Relaxed structures: Ti3S3Se2Te

In Ti3S3Se2Te, every Ti atom was replaced by V, Zr or Pt. Each began in the structure of Ti3S3Se2Te, and the atoms and the lattice relaxed within its symmetry.

Zr3S3Se2Te (P3m1), relaxed in rev-vdW-DF2 (VASP):
{"group": "P3m1", "cell": {"a": 3.644, "c": 19.209}, "sites": [["S", "1a", 0, 0, 0.2577], ["S", "1a", 0, 0, 0.4193], ["S", "1b", "1/3", "2/3", 0.9118], ["Se", "1c", "2/3", "1/3", 0.5761], ["Se", "1c", "2/3", "1/3", 0.7534], ["Te", "1b", "1/3", "2/3", 0.0929], ["Zr", "1a", 0, 0, 0.6648], ["Zr", "1b", "1/3", "2/3", 0.3391], ["Zr", "1c", "2/3", "1/3", 0.9858]]}

Pt3S3Se2Te (P3m1), unstable to distortion according to a learned potential, relaxed in rev-vdW-DF2 (VASP):
{"group": "P3m1", "cell": {"a": 3.617, "c": 15.761}, "sites": [["Pt", "1a", 0, 0, 0.667], ["Pt", "1b", "1/3", "2/3", 0.3403], ["Pt", "1c", "2/3", "1/3", 0.9936], ["S", "1a", 0, 0, 0.2468], ["S", "1a", 0, 0, 0.4213], ["S", "1b", "1/3", "2/3", 0.9026], ["Se", "1c", "2/3", "1/3", 0.5705], ["Se", "1c", "2/3", "1/3", 0.7608], ["Te", "1b", "1/3", "2/3", 0.098]]}

Zr3S3Se2Te (P3m1), held on the lattice of Ti3S3Se2Te, relaxed in rev-vdW-DF2 (VASP):
{"group": "P3m1", "cell": {"a": 3.433, "c": 18.739}, "sites": [["S", "1a", 0, 0, 0.2545], ["S", "1a", 0, 0, 0.4253], ["S", "1b", "1/3", "2/3", 0.9032], ["Se", "1c", "2/3", "1/3", 0.5702], ["Se", "1c", "2/3", "1/3", 0.7575], ["Te", "1b", "1/3", "2/3", 0.101], ["Zr", "1a", 0, 0, 0.664], ["Zr", "1b", "1/3", "2/3", 0.3409], ["Zr", "1c", "2/3", "1/3", 0.9845]]}
